Relaxed structures: La3NbO7

The amount of Sr in La3NbO7 was varied, by putting it in place of one La atom (6-fold site) in cells of 44 and 22 atoms. In each cell the atoms and the lattice relaxed.

La3NbO7 (C2221), relaxed in PBEsol:
{"group": "C222_1", "cell": {"a": 7.697, "b": 10.963, "c": 7.775}, "sites": [["La", "4a", 0.0176, 0, 0.5], ["La", "8c", 0.2334, 0.2678, 0.2555], ["Nb", "4a", 0.0005, 0.5, 0.5], ["O", "4b", 0, 0.1283, 0.75], ["O", "4b", 0, 0.1337, 0.25], ["O", "4b", 0, 0.4464, 0.25], ["O", "8c", 0.1804, 0.3769, 0.5334], ["O", "8c", 0.1977, 0.3796, 0.9777]]}

Sr substituting for La (6-fold site) in La3NbO7 (C2221), 8.33% Sr, spin-polarized, relaxed in r2SCAN:
{"group": "C2", "cell": {"a": 19.157, "b": 7.794, "c": 11.035, "beta": 125.08}, "sites": [["La", "2b", 0, 0.7279, 0.5], ["La", "4c", 0.1225, 0.515, 0.8903], ["La", "4c", 0.1228, 0.0162, 0.3903], ["La", "4c", 0.1265, 0.9855, 0.8971], ["La", "4c", 0.1279, 0.484, 0.3949], ["La", "4c", 0.2497, 0.7697, 0.7511], ["Nb", "2a", 0, 0.7488, 0], ["Nb", "2b", 0, 0.2493, 0.5], ["Nb", "4c", 0.2498, 0.2508, 0.7505], ["O", "4c", 0.0111, 0.4473, 0.6309], ["O", "4c", 0.0133, 0.9351, 0.1352], ["O", "4c", 0.0165, 0.5679, 0.1389], ["O", "4c", 0.0165, 0.0738, 0.6401], ["O", "4c", 0.1239, 0.7511, 0.7601], ["O", "4c", 0.1245, 0.7494, 0.496], ["O", "4c", 0.1248, 0.2507, 0.5733], ["O", "4c", 0.1253, 0.7485, 0.0725], ["O", "4c", 0.13, 0.2514, 0.9985], ["O", "4c", 0.1304, 0.2499, 0.2696], ["O", "4c", 0.2333, 0.9256, 0.3572], ["O", "4c", 0.2338, 0.4318, 0.8548], ["O", "4c", 0.2374, 0.0558, 0.8583], ["O", "4c", 0.239, 0.5541, 0.3581], ["Sr", "2a", 0, 0.2469, 0]]}

Sr substituting for La (6-fold site) in La3NbO7 (C2221), 8.33% Sr, spin-polarized, relaxed in PBEsol:
{"group": "C2", "cell": {"a": 19.024, "b": 7.721, "c": 10.944, "beta": 125.03}, "sites": [["La", "2b", 0, 0.7294, 0.5], ["La", "4c", 0.1224, 0.5156, 0.891], ["La", "4c", 0.1225, 0.0165, 0.3904], ["La", "4c", 0.1265, 0.9848, 0.8976], ["La", "4c", 0.1278, 0.4836, 0.3951], ["La", "4c", 0.2495, 0.7686, 0.7508], ["Nb", "2a", 0, 0.7491, 0], ["Nb", "2b", 0, 0.2497, 0.5], ["Nb", "4c", 0.2498, 0.2505, 0.7504], ["O", "4c", 0.0113, 0.4489, 0.6313], ["O", "4c", 0.0131, 0.9368, 0.1357], ["O", "4c", 0.0165, 0.5664, 0.1397], ["O", "4c", 0.0168, 0.0718, 0.6407], ["O", "4c", 0.1239, 0.7511, 0.7594], ["O", "4c", 0.1245, 0.7493, 0.4962], ["O", "4c", 0.1248, 0.2508, 0.5716], ["O", "4c", 0.1254, 0.7484, 0.0713], ["O", "4c", 0.13, 0.2516, 0.9986], ["O", "4c", 0.1305, 0.2498, 0.269], ["O", "4c", 0.2332, 0.9274, 0.3576], ["O", "4c", 0.2336, 0.434, 0.855], ["O", "4c", 0.2373, 0.0541, 0.8584], ["O", "4c", 0.239, 0.5525, 0.3585], ["Sr", "2a", 0, 0.2468, 0]]}

Sr substituting for La (6-fold site) in La3NbO7 (C2221), 16.7% Sr, spin-polarized, relaxed in r2SCAN:
22
Lattice="3.9084 -5.5088 0.0096 3.9084 5.5088 -0.0096 0 -0.0136 7.8516" pbc="T T T"
Nb 3.907 0 0
La 7.641 0 0
O 5.429 1.325 0.193
O 2.512 1.345 0.252
O 3.895 -3.959 1.91
La 2.069 -2.523 1.94
O 3.898 4.053 1.887
La 5.745 -2.567 1.996
O 3.923 -0.58 1.961
O 2.455 1.328 3.714
O 5.319 1.356 3.666
Sr 0.022 -0.007 3.926
Nb 3.926 -0.007 3.926
O 2.455 -1.342 4.137
O 5.319 -1.369 4.185
O 3.923 0.566 5.89
La 2.069 2.509 5.912
La 5.745 2.553 5.856
O 3.895 3.945 5.942
O 3.898 -4.066 5.964
O 2.512 -1.358 7.6
O 5.429 -1.339 7.658

Sr substituting for La (6-fold site) in La3NbO7 (C2221), 16.7% Sr, spin-polarized, relaxed in PBEsol:
22
Lattice="3.877 -5.4587 0.0097 3.877 5.4587 -0.0097 0 -0.0137 7.8023" pbc="T T T"
Nb 3.877 0 0
La 7.579 0 0
O 5.399 1.317 0.19
O 2.482 1.34 0.254
O 3.863 -3.932 1.897
La 2.057 -2.498 1.928
O 3.89 -0.59 1.948
O 3.865 4.015 1.877
La 5.693 -2.538 1.989
O 5.285 1.35 3.639
O 2.425 1.325 3.693
Sr 0.026 -0.007 3.901
Nb 3.888 -0.007 3.901
O 2.425 -1.339 4.109
O 5.285 -1.363 4.163
La 5.693 2.524 5.813
O 3.865 -4.029 5.926
O 3.89 0.577 5.854
La 2.057 2.484 5.875
O 3.863 3.918 5.905
O 2.482 -1.354 7.548
O 5.399 -1.331 7.612
